Relaxed structures: Cd4HgSeTe4

In Cd4HgSeTe4, a fraction x of the Cd atoms was replaced by Zn. Every composition used one cell of 20 atoms with 8 of these sites, and the atoms and the lattice relaxed.

Cd4HgSeTe4 (Cm), relaxed in PBEsol (GPAW):
{"group": "Cm", "cell": {"a": 7.832, "b": 4.54, "c": 18.613, "beta": 97.98}, "sites": [["Cd", "2a", 0.0969, 0.5, 0.7913], ["Cd", "2a", 0.2029, 0, 0.6103], ["Cd", "2a", 0.3994, 0, 0.1995], ["Cd", "2a", 0.4982, 0.5, 0.9952], ["Hg", "2a", 0.3019, 0.5, 0.404], ["Se", "2a", 0.0492, 0.5, 0.6484], ["Te", "2a", 0.1533, 0, 0.458], ["Te", "2a", 0.2506, 0.5, 0.2518], ["Te", "2a", 0.3494, 0, 0.0478], ["Te", "2a", 0.4481, 0.5, 0.8437]]}
